Relaxed structures: Te5Se

Films of Te5Se with (100) faces were cut to different thicknesses. Each has the bulk's composition, and bare surfaces. Indices refer to the conventional cell of the ordered crystal (C2). The in-plane lattice was held at the bulk's, and all atoms relaxed.

Te5Se (C2), relaxed in PBEsol (VASP):
{"group": "C2", "cell": {"a": 13.734, "b": 4.301, "c": 7.353, "beta": 122.05}, "sites": [["Se", "2a", 0, 0.9242, 0], ["Te", "2b", 0, 0.3686, 0.5], ["Te", "4c", 0.1628, 0.3008, 0.0215], ["Te", "4c", 0.1677, 0.8028, 0.52]]}

Te5Se (C2), relaxed in LDA (our DFT code):
{"group": "C2", "cell": {"a": 13.657, "b": 4.252, "c": 7.287, "beta": 122.0}, "sites": [["Se", "2a", 0, 0.9208, 0], ["Te", "2b", 0, 0.3673, 0.5], ["Te", "4c", 0.1629, 0.3019, 0.021], ["Te", "4c", 0.1674, 0.8041, 0.5183]]}

Te5Se (C2), relaxed in r2SCAN+rVV10 (our DFT code):
{"group": "C2", "cell": {"a": 13.802, "b": 4.484, "c": 7.629, "beta": 123.02}, "sites": [["Se", "2a", 0, 0.9442, 0], ["Te", "2b", 0, 0.3854, 0.5], ["Te", "4c", 0.1617, 0.294, 0.0301], ["Te", "4c", 0.1682, 0.7912, 0.5331]]}

The (100) surface of Te5Se (C2), 5.9 Å film, relaxed in PBEsol (VASP):
6
Lattice="4.3006 0 0 0 7.3531 0 0 0 16.9457" pbc="T T F"
Te 0.717 1.404 6.802
Te 2.867 4.8 6.867
Te 2.867 0.051 8.473
Se 0.716 3.727 8.473
Te 2.867 2.655 10.079
Te 0.717 6.051 10.144

The (100) surface of Te5Se (C2), 5.9 Å film, relaxed in LDA (our DFT code):
6
Lattice="4.2542 0 0 0 7.2897 0 0 0 16.9457" pbc="T T F"
Te 0.709 1.394 6.804
Te 2.836 4.76 6.869
Te 2.836 0.05 8.473
Se 0.709 3.695 8.473
Te 2.836 2.63 10.077
Te 0.709 5.996 10.141

The (100) surface of Te5Se (C2), 5.9 Å film, relaxed in r2SCAN+rVV10 (our DFT code) (doubtful: the cell's symmetry or starting geometry may have kept it from a lower structure):
6
Lattice="4.4834 0 0 0 7.6293 0 0 0 16.9457" pbc="T T F"
Te 0.747 1.436 6.857
Te 2.989 4.996 6.91
Te 2.989 0.053 8.473
Se 0.747 3.867 8.473
Te 2.989 2.738 10.036
Te 0.747 6.298 10.088

The (100) surface of Te5Se (C2), 11.8 Å film, relaxed in PBEsol (VASP):
12
Lattice="4.3006 0 0 0 7.3531 0 0 0 22.8214" pbc="T T F"
Te 0.154 0.846 6.21
Te 3.205 5.368 7.274
Te 2.184 0.514 8.184
Se 1.714 3.729 8.672
Te 0.229 6.607 10.094
Te 3.266 2.851 10.63
Te 1.116 0.965 12.192
Te 2.379 4.562 12.727
Se 3.864 0.087 14.149
Te 0.034 3.302 14.637
Te 1.055 5.801 15.547
Te 2.304 2.97 16.612

The (100) surface of Te5Se (C2), 11.8 Å film, relaxed in LDA (our DFT code):
12
Lattice="4.2542 0 0 0 7.2897 0 0 0 22.8214" pbc="T T F"
Te 0.157 0.877 6.264
Te 3.167 5.322 7.29
Te 2.168 0.516 8.225
Se 1.68 3.7 8.68
Te 0.235 6.525 10.121
Te 3.228 2.831 10.627
Te 1.101 0.952 12.195
Te 2.362 4.547 12.701
Se 3.808 0.083 14.141
Te 0.041 3.267 14.597
Te 1.04 5.75 15.531
Te 2.284 2.906 16.557

The (100) surface of Te5Se (C2), 11.8 Å film, relaxed in r2SCAN+rVV10 (our DFT code):
12
Lattice="4.4834 0 0 0 7.6293 0 0 0 22.8214" pbc="T T F"
Te 0.2 0.784 6.286
Te 3.292 5.546 7.318
Te 2.171 0.369 8.21
Se 1.862 3.868 8.658
Te 0.308 6.883 10.217
Te 3.376 2.942 10.567
Te 1.134 1.017 12.255
Te 2.549 4.706 12.605
Se 4.103 0.091 14.163
Te 4.412 3.59 14.612
Te 1.051 6.043 15.503
Te 2.442 3.175 16.535

The (100) surface of Te5Se (C2), 17.6 Å film, relaxed in PBEsol (VASP):
18
Lattice="4.3006 0 0 0 7.3531 0 0 0 28.6972" pbc="T T F"
Te 0.068 0.757 6.175
Te 3.073 5.342 7.326
Te 2.055 0.509 8.173
Se 1.532 3.762 8.746
Te 0.174 6.705 10.185
Te 3.093 2.748 10.637
Te 0.893 1.078 12.418
Te 2.953 4.906 12.484
Se 3.544 0.089 14.349
Te 1.027 3.765 14.349
Te 2.953 2.625 16.213
Te 0.893 6.452 16.279
Te 3.093 4.782 18.061
Te 0.174 0.825 18.512
Se 1.532 3.769 19.951
Te 2.055 7.021 20.524
Te 3.073 2.188 21.371
Te 0.068 6.773 22.522

The (100) surface of Te5Se (C2), 17.6 Å film, relaxed in LDA (our DFT code):
18
Lattice="4.2542 0 0 0 7.2897 0 0 0 28.6972" pbc="T T F"
Te 0.078 0.801 6.241
Te 3.04 5.303 7.354
Te 2.054 0.523 8.226
Se 1.501 3.747 8.771
Te 0.19 6.635 10.22
Te 3.058 2.74 10.653
Te 0.882 1.077 12.431
Te 2.908 4.882 12.496
Se 3.488 0.088 14.349
Te 0.999 3.733 14.349
Te 2.908 2.583 16.202
Te 0.882 6.388 16.266
Te 3.058 4.725 18.044
Te 0.19 0.83 18.477
Se 1.501 3.719 19.926
Te 2.054 6.943 20.471
Te 3.04 2.163 21.343
Te 0.078 6.665 22.456

The (100) surface of Te5Se (C2), 17.6 Å film, relaxed in r2SCAN+rVV10 (our DFT code):
18
Lattice="4.4834 0 0 0 7.6293 0 0 0 28.6972" pbc="T T F"
Te 0.07 0.774 6.299
Te 3.112 5.521 7.36
Te 2.085 0.394 8.218
Se 1.644 3.915 8.731
Te 0.183 6.994 10.274
Te 3.179 2.908 10.593
Te 0.909 1.098 12.444
Te 3.085 4.976 12.457
Se 3.837 0.092 14.349
Te 1.257 3.907 14.349
Te 3.085 2.837 16.24
Te 0.909 6.716 16.254
Te 3.179 4.906 18.104
Te 0.183 0.819 18.424
Se 1.644 3.898 19.966
Te 2.085 7.419 20.479
Te 3.112 2.292 21.337
Te 0.07 7.04 22.398
